Relaxed structures: Mg2Co3Pt3C2

In Mg2Co3Pt3C2, every Pt atom was replaced by Fe, Cu or Pd. Each began in the structure of Mg2Co3Pt3C2, and the atoms and the lattice relaxed within its symmetry.

Mg2Co3Pt3C2 (P-4m2), spin-polarized, relaxed in r2SCAN (VASP):
{"group": "P-4m2", "cell": {"a": 4.003, "c": 8.018}, "sites": [["C", "2f", 0.5, 0.5, 0.2622], ["Co", "1c", 0.5, 0.5, 0.5], ["Co", "2g", 0, 0.5, 0.7445], ["Mg", "1a", 0, 0, 0], ["Mg", "1d", 0, 0, 0.5], ["Pt", "1b", 0.5, 0.5, 0], ["Pt", "2g", 0, 0.5, 0.2657]]}

Mg2Co3Fe3C2 (P-4m2), spin-polarized, relaxed in PBEsol (VASP):
{"group": "P-4m2", "cell": {"a": 3.755, "c": 7.507}, "sites": [["C", "2f", 0.5, 0.5, 0.2502], ["Co", "1c", 0.5, 0.5, 0.5], ["Co", "2g", 0, 0.5, 0.7511], ["Fe", "1b", 0.5, 0.5, 0], ["Fe", "2g", 0, 0.5, 0.2509], ["Mg", "1a", 0, 0, 0], ["Mg", "1d", 0, 0, 0.5]]}

Mg2Co3Cu3C2 (P-4m2), relaxed in PBEsol (VASP):
{"group": "P-4m2", "cell": {"a": 3.815, "c": 7.585}, "sites": [["C", "2f", 0.5, 0.5, 0.2538], ["Co", "1c", 0.5, 0.5, 0.5], ["Co", "2g", 0, 0.5, 0.7414], ["Cu", "1b", 0.5, 0.5, 0], ["Cu", "2g", 0, 0.5, 0.2641], ["Mg", "1a", 0, 0, 0], ["Mg", "1d", 0, 0, 0.5]]}

Mg2Co3Pd3C2 (P-4m2), relaxed in r2SCAN (VASP) (doubtful: a missing or small moment may come from starting with too little spin, or none):
{"group": "P-4m2", "cell": {"a": 3.942, "c": 7.921}, "sites": [["C", "2f", 0.5, 0.5, 0.2636], ["Co", "1c", 0.5, 0.5, 0.5], ["Co", "2g", 0, 0.5, 0.73], ["Mg", "1a", 0, 0, 0], ["Mg", "1d", 0, 0, 0.5], ["Pd", "1b", 0.5, 0.5, 0], ["Pd", "2g", 0, 0.5, 0.2669]]}

Mg2Co3Cu3C2 (P-4m2), held on the lattice of Mg2Co3Pt3C2, spin-polarized, relaxed in r2SCAN (VASP):
{"group": "P-4m2", "cell": {"a": 4.002, "c": 8.018}, "sites": [["C", "2f", 0.5, 0.5, 0.2522], ["Co", "1c", 0.5, 0.5, 0.5], ["Co", "2g", 0, 0.5, 0.7371], ["Cu", "1b", 0.5, 0.5, 0], ["Cu", "2g", 0, 0.5, 0.2518], ["Mg", "1a", 0, 0, 0], ["Mg", "1d", 0, 0, 0.5]]}

Mg2Co3Cu3C2 (P-4m2), held on the lattice of Mg2Co3Pt3C2, spin-polarized, relaxed in PBEsol (VASP):
{"group": "P-4m2", "cell": {"a": 3.972, "c": 7.898}, "sites": [["C", "2f", 0.5, 0.5, 0.256], ["Co", "1c", 0.5, 0.5, 0.5], ["Co", "2g", 0, 0.5, 0.7407], ["Cu", "1b", 0.5, 0.5, 0], ["Cu", "2g", 0, 0.5, 0.2637], ["Mg", "1a", 0, 0, 0], ["Mg", "1d", 0, 0, 0.5]]}
